Relaxed structures: Hf2Zr2CN3

In Hf2Zr2CN3, one Zr atom in 8 (next to 3 C and 3 N) was replaced by Sc or Bi. All runs used one cell of 32 atoms, in which the atoms and the lattice relaxed.

Sc substituting for Zr (next to 3 C and 3 N) in Hf2Zr2CN3 (R3m), 1 in 8, relaxed in PBEsol (VASP):
{"group": "R3m", "cell": {"a": 6.437, "c": 31.505}, "sites": [["C", "3a", 0, 0, 0.9986], ["C", "9b", 0.1669, 0.3338, 0.332], ["Hf", "3a", 0, 0, 0.6247], ["Hf", "3a", 0, 0, 0.8745], ["Hf", "9b", 0.0003, 0.5002, 0.8745], ["Hf", "9b", 0.1672, 0.3343, 0.9587], ["N", "3a", 0, 0, 0.2484], ["N", "3a", 0, 0, 0.5019], ["N", "3a", 0, 0, 0.7511], ["N", "9b", 0.0002, 0.5001, 0.2485], ["N", "9b", 0.0006, 0.5003, 0.5019], ["N", "9b", 0.1675, 0.3351, 0.0844], ["Sc", "3a", 0, 0, 0.3751], ["Zr", "3a", 0, 0, 0.1261], ["Zr", "9b", 0.0001, 0.5001, 0.3745], ["Zr", "9b", 0.0008, 0.5004, 0.1254]]}

Bi substituting for Zr (next to 3 C and 3 N) in Hf2Zr2CN3 (R3m), 1 in 8, relaxed in PBEsol (VASP):
{"group": "R3m", "cell": {"a": 6.485, "c": 31.791}, "sites": [["Bi", "3a", 0, 0, 0.3716], ["C", "3a", 0, 0, 0.9983], ["C", "9b", 0.172, 0.344, 0.3298], ["Hf", "3a", 0, 0, 0.6226], ["Hf", "3a", 0, 0, 0.8744], ["Hf", "9b", 0.0001, 0.5001, 0.8745], ["Hf", "9b", 0.0034, 0.5017, 0.6241], ["N", "3a", 0, 0, 0.2481], ["N", "3a", 0, 0, 0.502], ["N", "3a", 0, 0, 0.7514], ["N", "9b", 0.0002, 0.5001, 0.2482], ["N", "9b", 0.0024, 0.5012, 0.5024], ["N", "9b", 0.0178, 0.5089, 0.7542], ["Zr", "3a", 0, 0, 0.1287], ["Zr", "9b", 0.1671, 0.3343, 0.7081], ["Zr", "9b", 0.1673, 0.3346, 0.4596]]}
